Relaxed structures: VWIr2

In VWIr2, every Ir atom was replaced by Cu, Pd or Pt. Each began in the structure of VWIr2, and the atoms and the lattice relaxed within its symmetry.

VWIr2 (Cmmm), relaxed in PBEsol (our DFT code):
{"group": "Cmmm", "cell": {"a": 5.458, "b": 7.581, "c": 2.735}, "sites": [["Ir", "4f", 0.25, 0.25, 0.5], ["V", "2a", 0, 0, 0], ["W", "2b", 0, 0.5, 0]]}

VWIr2 (Cmmm), relaxed in optB86b-vdW (VASP):
{"group": "Cmmm", "cell": {"a": 5.493, "b": 7.616, "c": 2.752}, "sites": [["Ir", "4f", 0.25, 0.25, 0.5], ["V", "2a", 0, 0, 0], ["W", "2b", 0, 0.5, 0]]}

VWIr2 (Cmmm), relaxed in TPSS (VASP):
{"group": "Cmmm", "cell": {"a": 5.487, "b": 7.604, "c": 2.748}, "sites": [["Ir", "4f", 0.25, 0.25, 0.5], ["V", "2a", 0, 0, 0], ["W", "2b", 0, 0.5, 0]]}

VWIr2 (Cmmm), relaxed in rMS-RPBEl (VASP):
{"group": "Cmmm", "cell": {"a": 5.471, "b": 7.601, "c": 2.739}, "sites": [["Ir", "4f", 0.25, 0.25, 0.5], ["V", "2a", 0, 0, 0], ["W", "2b", 0, 0.5, 0]]}

VWIr2 (Cmmm), relaxed in HSE06 (our DFT code):
{"group": "Cmmm", "cell": {"a": 5.451, "b": 7.583, "c": 2.74}, "sites": [["Ir", "4f", 0.25, 0.25, 0.5], ["V", "2a", 0, 0, 0], ["W", "2b", 0, 0.5, 0]]}

VWIr2 (Cmmm), relaxed in HISS+SOC (our DFT code):
{"group": "Cmmm", "cell": {"a": 5.434, "b": 7.57, "c": 2.734}, "sites": [["Ir", "4f", 0.25, 0.25, 0.5], ["V", "2a", 0, 0, 0], ["W", "2b", 0, 0.5, 0]]}

VWIr2 (Cmmm), relaxed in LDA (SIESTA):
{"group": "Cmmm", "cell": {"a": 5.428, "b": 7.534, "c": 2.722}, "sites": [["Ir", "4f", 0.25, 0.25, 0.5], ["V", "2a", 0, 0, 0], ["W", "2b", 0, 0.5, 0]]}

VWCu2 (Cmmm), relaxed in PBEsol (our DFT code):
{"group": "Cmmm", "cell": {"a": 5.06, "b": 7.936, "c": 2.566}, "sites": [["Cu", "4f", 0.25, 0.25, 0.5], ["V", "2a", 0, 0, 0], ["W", "2b", 0, 0.5, 0]]}

VWCu2 (Cmmm), relaxed in optB86b-vdW (VASP):
{"group": "Cmmm", "cell": {"a": 5.082, "b": 8.043, "c": 2.569}, "sites": [["Cu", "4f", 0.25, 0.25, 0.5], ["V", "2a", 0, 0, 0], ["W", "2b", 0, 0.5, 0]]}

VWCu2 (Cmmm), relaxed in TPSS (VASP):
{"group": "Cmmm", "cell": {"a": 5.085, "b": 7.985, "c": 2.567}, "sites": [["Cu", "4f", 0.25, 0.25, 0.5], ["V", "2a", 0, 0, 0], ["W", "2b", 0, 0.5, 0]]}

VWCu2 (Cmmm), relaxed in rMS-RPBEl (VASP):
{"group": "Cmmm", "cell": {"a": 5.2, "b": 7.678, "c": 2.627}, "sites": [["Cu", "4f", 0.25, 0.25, 0.5], ["V", "2a", 0, 0, 0], ["W", "2b", 0, 0.5, 0]]}

VWCu2 (Cmmm), relaxed in HSE06 (our DFT code):
{"group": "Cmmm", "cell": {"a": 5.269, "b": 7.758, "c": 2.581}, "sites": [["Cu", "4f", 0.25, 0.25, 0.5], ["V", "2a", 0, 0, 0], ["W", "2b", 0, 0.5, 0]]}

VWCu2 (Cmmm), relaxed in HISS+SOC (our DFT code):
{"group": "Cmmm", "cell": {"a": 5.26, "b": 7.74, "c": 2.586}, "sites": [["Cu", "4f", 0.25, 0.25, 0.5], ["V", "2a", 0, 0, 0], ["W", "2b", 0, 0.5, 0]]}

VWCu2 (Cmmm), relaxed in LDA (SIESTA):
{"group": "Cmmm", "cell": {"a": 4.993, "b": 7.9, "c": 2.534}, "sites": [["Cu", "4f", 0.25, 0.25, 0.5], ["V", "2a", 0, 0, 0], ["W", "2b", 0, 0.5, 0]]}

VWPd2 (Cmmm), relaxed in PBEsol (our DFT code):
{"group": "Cmmm", "cell": {"a": 5.332, "b": 7.998, "c": 2.679}, "sites": [["Pd", "4f", 0.25, 0.25, 0.5], ["V", "2a", 0, 0, 0], ["W", "2b", 0, 0.5, 0]]}

VWPd2 (Cmmm), relaxed in optB86b-vdW (VASP):
{"group": "Cmmm", "cell": {"a": 5.361, "b": 8.045, "c": 2.692}, "sites": [["Pd", "4f", 0.25, 0.25, 0.5], ["V", "2a", 0, 0, 0], ["W", "2b", 0, 0.5, 0]]}

VWPd2 (Cmmm), relaxed in TPSS (VASP):
{"group": "Cmmm", "cell": {"a": 5.359, "b": 8.04, "c": 2.688}, "sites": [["Pd", "4f", 0.25, 0.25, 0.5], ["V", "2a", 0, 0, 0], ["W", "2b", 0, 0.5, 0]]}

VWPd2 (Cmmm), relaxed in rMS-RPBEl (VASP):
{"group": "Cmmm", "cell": {"a": 5.361, "b": 8.038, "c": 2.688}, "sites": [["Pd", "4f", 0.25, 0.25, 0.5], ["V", "2a", 0, 0, 0], ["W", "2b", 0, 0.5, 0]]}

VWPd2 (Cmmm), relaxed in HSE06 (our DFT code):
{"group": "Cmmm", "cell": {"a": 5.343, "b": 8.029, "c": 2.684}, "sites": [["Pd", "4f", 0.25, 0.25, 0.5], ["V", "2a", 0, 0, 0], ["W", "2b", 0, 0.5, 0]]}

VWPd2 (Cmmm), relaxed in HISS+SOC (our DFT code):
{"group": "Cmmm", "cell": {"a": 5.346, "b": 8.024, "c": 2.681}, "sites": [["Pd", "4f", 0.25, 0.25, 0.5], ["V", "2a", 0, 0, 0], ["W", "2b", 0, 0.5, 0]]}

VWPd2 (Cmmm), relaxed in LDA (SIESTA):
{"group": "Cmmm", "cell": {"a": 5.293, "b": 7.941, "c": 2.659}, "sites": [["Pd", "4f", 0.25, 0.25, 0.5], ["V", "2a", 0, 0, 0], ["W", "2b", 0, 0.5, 0]]}

VWCu2 (Cmmm), held on the lattice of VWIr2, relaxed in r2SCAN (our DFT code):
{"group": "Cmmm", "cell": {"a": 5.491, "b": 7.594, "c": 2.748}, "sites": [["Cu", "4f", 0.25, 0.25, 0.5], ["V", "2a", 0, 0, 0], ["W", "2b", 0, 0.5, 0]]}

VWCu2 (Cmmm), held on the lattice of VWIr2, relaxed in PBEsol (our DFT code):
{"group": "Cmmm", "cell": {"a": 5.458, "b": 7.581, "c": 2.735}, "sites": [["Cu", "4f", 0.25, 0.25, 0.5], ["V", "2a", 0, 0, 0], ["W", "2b", 0, 0.5, 0]]}

VWCu2 (Cmmm), held on the lattice of VWIr2, relaxed in optB86b-vdW (VASP):
{"group": "Cmmm", "cell": {"a": 5.493, "b": 7.616, "c": 2.752}, "sites": [["Cu", "4f", 0.25, 0.25, 0.5], ["V", "2a", 0, 0, 0], ["W", "2b", 0, 0.5, 0]]}

VWCu2 (Cmmm), held on the lattice of VWIr2, relaxed in TPSS (VASP):
{"group": "Cmmm", "cell": {"a": 5.487, "b": 7.604, "c": 2.748}, "sites": [["Cu", "4f", 0.25, 0.25, 0.5], ["V", "2a", 0, 0, 0], ["W", "2b", 0, 0.5, 0]]}

VWCu2 (Cmmm), held on the lattice of VWIr2, relaxed in rMS-RPBEl (VASP):
{"group": "Cmmm", "cell": {"a": 5.471, "b": 7.601, "c": 2.739}, "sites": [["Cu", "4f", 0.25, 0.25, 0.5], ["V", "2a", 0, 0, 0], ["W", "2b", 0, 0.5, 0]]}

VWCu2 (Cmmm), held on the lattice of VWIr2, relaxed in HSE06 (our DFT code):
{"group": "Cmmm", "cell": {"a": 5.453, "b": 7.579, "c": 2.74}, "sites": [["Cu", "4f", 0.25, 0.25, 0.5], ["V", "2a", 0, 0, 0], ["W", "2b", 0, 0.5, 0]]}

VWCu2 (Cmmm), held on the lattice of VWIr2, relaxed in HISS+SOC (our DFT code):
{"group": "Cmmm", "cell": {"a": 5.434, "b": 7.57, "c": 2.734}, "sites": [["Cu", "4f", 0.25, 0.25, 0.5], ["V", "2a", 0, 0, 0], ["W", "2b", 0, 0.5, 0]]}

VWCu2 (Cmmm), held on the lattice of VWIr2, relaxed in LDA (SIESTA):
{"group": "Cmmm", "cell": {"a": 5.428, "b": 7.534, "c": 2.722}, "sites": [["Cu", "4f", 0.25, 0.25, 0.5], ["V", "2a", 0, 0, 0], ["W", "2b", 0, 0.5, 0]]}
